Relaxed structures: CaZrN2

In CaZrN2, a fraction x of the Ca atoms was replaced by Sr. Every composition used one cell of 12 atoms with 3 of these sites, and the atoms and the lattice relaxed.

CaZrN2 (R-3m), relaxed in HSE06 (our DFT code):
{"group": "R-3m", "cell": {"a": 3.3, "c": 16.769}, "sites": [["Ca", "3a", 0, 0, 0], ["N", "6c", 0, 0, 0.2379], ["Zr", "3b", 0, 0, 0.5]]}

CaZrN2 (R-3m), relaxed in vdW-DF2 (VASP):
{"group": "R-3m", "cell": {"a": 3.374, "c": 17.073}, "sites": [["Ca", "3a", 0, 0, 0], ["N", "6c", 0, 0, 0.2385], ["Zr", "3b", 0, 0, 0.5]]}

CaZrN2 (R-3m), relaxed in HSE03 (our DFT code):
{"group": "R-3m", "cell": {"a": 3.301, "c": 16.774}, "sites": [["Ca", "3a", 0, 0, 0], ["N", "6c", 0, 0, 0.2379], ["Zr", "3b", 0, 0, 0.5]]}

SrCa2Zr3N6 (C2/m), relaxed in PBEsol (our DFT code):
{"group": "C2/m", "cell": {"a": 5.733, "b": 9.929, "c": 5.981, "beta": 108.62}, "sites": [["Ca", "4g", 0, 0.3335, 0], ["N", "4i", 0.2424, 0, 0.7098], ["N", "8j", 0.2338, 0.3304, 0.7103], ["Sr", "2a", 0, 0, 0], ["Zr", "2d", 0, 0.5, 0.5], ["Zr", "4h", 0, 0.1679, 0.5]]}

SrCa2Zr3N6 (C2/m), relaxed in r2SCAN (our DFT code):
{"group": "C2/m", "cell": {"a": 5.776, "b": 10.005, "c": 6.025, "beta": 108.63}, "sites": [["Ca", "4g", 0, 0.3336, 0], ["N", "4i", 0.2426, 0, 0.709], ["N", "8j", 0.2334, 0.3302, 0.7098], ["Sr", "2a", 0, 0, 0], ["Zr", "2d", 0, 0.5, 0.5], ["Zr", "4h", 0, 0.1682, 0.5]]}

SrCa2Zr3N6 (C2/m), relaxed in vdW-DF2 (VASP):
{"group": "C2/m", "cell": {"a": 5.893, "b": 10.209, "c": 6.128, "beta": 108.68}, "sites": [["Ca", "4g", 0, 0.3337, 0], ["N", "4i", 0.2434, 0, 0.7093], ["N", "8j", 0.2333, 0.3299, 0.7105], ["Sr", "2a", 0, 0, 0], ["Zr", "2d", 0, 0.5, 0.5], ["Zr", "4h", 0, 0.1686, 0.5]]}

SrCa2Zr3N6 (C2/m), relaxed in HSE03 (our DFT code):
{"group": "C2/m", "cell": {"a": 5.758, "b": 9.974, "c": 6.015, "beta": 108.6}, "sites": [["Ca", "4g", 0, 0.3336, 0], ["N", "4i", 0.2419, 0, 0.7082], ["N", "8j", 0.2333, 0.3304, 0.7088], ["Sr", "2a", 0, 0, 0], ["Zr", "2d", 0, 0.5, 0.5], ["Zr", "4h", 0, 0.1681, 0.5]]}

Sr2CaZr3N6 (C2/m), relaxed in PBEsol (our DFT code):
{"group": "C2/m", "cell": {"a": 5.767, "b": 9.99, "c": 6.084, "beta": 108.4}, "sites": [["Ca", "2a", 0, 0, 0], ["N", "4i", 0.2295, 0, 0.706], ["N", "8j", 0.2378, 0.3362, 0.705], ["Sr", "4g", 0, 0.3331, 0], ["Zr", "2d", 0, 0.5, 0.5], ["Zr", "4h", 0, 0.1652, 0.5]]}

Sr2CaZr3N6 (C2/m), relaxed in r2SCAN (our DFT code):
{"group": "C2/m", "cell": {"a": 5.812, "b": 10.068, "c": 6.13, "beta": 108.41}, "sites": [["Ca", "2a", 0, 0, 0], ["N", "4i", 0.2289, 0, 0.7055], ["N", "8j", 0.2378, 0.3365, 0.7043], ["Sr", "4g", 0, 0.333, 0], ["Zr", "2d", 0, 0.5, 0.5], ["Zr", "4h", 0, 0.1648, 0.5]]}

Sr2CaZr3N6 (C2/m), relaxed in vdW-DF2 (VASP):
{"group": "C2/m", "cell": {"a": 5.936, "b": 10.284, "c": 6.234, "beta": 108.48}, "sites": [["Ca", "2a", 0, 0, 0], ["N", "4i", 0.2284, 0, 0.7063], ["N", "8j", 0.2383, 0.3368, 0.7046], ["Sr", "4g", 0, 0.3329, 0], ["Zr", "2d", 0, 0.5, 0.5], ["Zr", "4h", 0, 0.1643, 0.5]]}

Sr2CaZr3N6 (C2/m), relaxed in HSE03 (our DFT code):
{"group": "C2/m", "cell": {"a": 5.793, "b": 10.034, "c": 6.117, "beta": 108.39}, "sites": [["Ca", "2a", 0, 0, 0], ["N", "4i", 0.229, 0, 0.7047], ["N", "8j", 0.2374, 0.3362, 0.7036], ["Sr", "4g", 0, 0.333, 0], ["Zr", "2d", 0, 0.5, 0.5], ["Zr", "4h", 0, 0.1649, 0.5]]}

SrZrN2 (R-3m), relaxed in vdW-DF2 (VASP):
{"group": "R-3m", "cell": {"a": 3.449, "c": 18.046}, "sites": [["N", "6c", 0, 0, 0.2336], ["Sr", "3a", 0, 0, 0], ["Zr", "3b", 0, 0, 0.5]]}

SrZrN2 (R-3m), relaxed in HSE03 (our DFT code):
{"group": "R-3m", "cell": {"a": 3.361, "c": 17.708}, "sites": [["N", "6c", 0, 0, 0.2333], ["Sr", "3a", 0, 0, 0], ["Zr", "3b", 0, 0, 0.5]]}
